Cs2CuMnCl6 (I4/mmm)

The starting structure is a calculated one from the Alexandria database (agm004472399).

How was it computed?
Structure relaxed by r2SCAN in our DFT code. Relaxed separately: PBEsol (our DFT code) and the machine-learned potential SevenNet-0.

Computing times, on virtual CPUs of a shared AMD EPYC server
Method | k-points | One run
r2SCAN (our DFT code) | 5×5×5 | 94 s on 1 CPU
r2SCAN (VASP) | 5×5×5 | not given
PBEsol (our DFT code) | 5×5×5 | 54 s on 1 CPU
r2SCAN+rVV10 (our DFT code) | 5×5×5 | 41 s on 1 CPU
HSE06 (VASP) | 3×3×3 | not given
SevenNet-0 | n/a | under 1 s on 1 CPU
PBEsol+DMFT (w2dynamics) | 6×6×6 | not given
One run is the wall time to compute the 10-atom cell from scratch, at fixed geometry with those k-points, plus any analysis of its bands, orbitals and charges, which differs between methods. DMFT's k-points and times are for primitive cells, which can have fewer atoms, and one run covers its bands and all the iterations of its loop.

r2SCAN often misses the gap of magnetic compounds like this one. The formation energy's elemental references include antiferromagnetic fcc Mn. Bulk Cs2CuMnCl6 was computed with parallel spins. At its relaxed geometry under PBEsol, the lower of two antiparallel starts ends about 15 meV per magnetic atom higher, and no other order was tried.

What does the calculation predict?
Property | r2SCAN | PBEsol | SevenNet-0
Formation energy (eV/atom) | −1.681 | −1.393 | −1.409
Spin moment per atom (μB) | 0.40 | 0.40 | n/a
Volume per atom (Å³) | 25.83 | 25.31 | 28.60
Bulk modulus (GPa) | n/a | 16 | 16
Shear modulus (GPa) | n/a | 12 | 9
Debye temperature from elasticity (K) | n/a | 194 | 173

It has no band gap in r2SCAN. The hybrid HSE06 in our DFT code has no result, as its electronic state failed the program's own checks. The hybrid HISS in our DFT code has no result, as its electronic state failed the program's own checks. Dynamical mean-field theory (PBEsol+DMFT in w2dynamics; U = 9.4 eV and J = 0.98 eV on Cu d; U = 6.8 eV and J = 0.76 eV on Mn d; a static U of 4 eV on Cl p) describes the paramagnet at 600 K. Such results depend on U and J, and a gap is typically 0.6 eV off. The paramagnet is an insulator, whose states are 47% Mn and Cu d just below the gap and 55% just above. It has a gap of about 0.9 eV and unscreened d moments of up to 4.1 μB.

What is known of its stability?
At 0 K, PBEsol finds a vibration that is very soft or unstable.

Where are the atoms?
The crystal is tetragonal, I4/mmm (No. 139), with a = 7.211 Å, c = 9.935 Å. Its sites are Cl 4e (0, 0, 0.227), 8h (0.265, 0.265, 0); Mn 2b (0, 0, 1/2); Cu 2a (0, 0, 0); Cs 4d (0, 1/2, 1/4). Mn has 6 Cl at 2.40 to 2.71 Å; Cu has 6 Cl at 2.25 to 2.70 Å.